PdTa2S4Se2 (Cm)

The starting structure is that of Ta2PdS6 (C2/m), with 1/3 of the S replaced by Se in one ordered arrangement.

How was it computed?
The geometry is from PBE+D3(BJ) (VASP, 450 eV cutoff) under symmetry constraints.

Computing times, on virtual CPUs of a shared server
Method | k-points | One run
PBE+D3(BJ) (VASP) | 9×9×9 | 2.8 min on 8 CPUs
One run is the wall time to compute the 9-atom cell from scratch, at fixed geometry with those k-points, plus any analysis of its bands, orbitals and charges, which differs between methods.

The density of states is a broadened average over interpolated bands, and can be 20% or more from the value at the Fermi level itself. The formation energy's elemental references include the S8 molecule.

What does the calculation predict?
Formation energy (eV/atom): PBE+D3(BJ) gives −0.850
Density of states within 0.4 eV of E_F (states/eV per atom): PBE+D3(BJ) gives 0.18

Where are the atoms?
The crystal is monoclinic (Cm). Its primitive cell in JSON:
{"lattice_angstrom": [[0.0, -3.2666, 0.0], [-5.9384, 1.6333, -0.0171], [-1.4656, 1.6333, -9.095]], "species": ["S", "S", "S", "S", "Se", "Se", "Pd", "Ta", "Ta"], "fractional": [[0.6633, 0.7879, 0.5386], [0.0077, 0.7766, 0.2388], [0.9875, 0.2099, 0.765], [0.7742, 0.6793, 0.8691], [0.3563, 0.2471, 0.4655], [0.2242, 0.3268, 0.1216], [0.9941, 0.9889, 0.9993], [0.3149, 0.9185, 0.7113], [0.6778, 0.0649, 0.2908]]}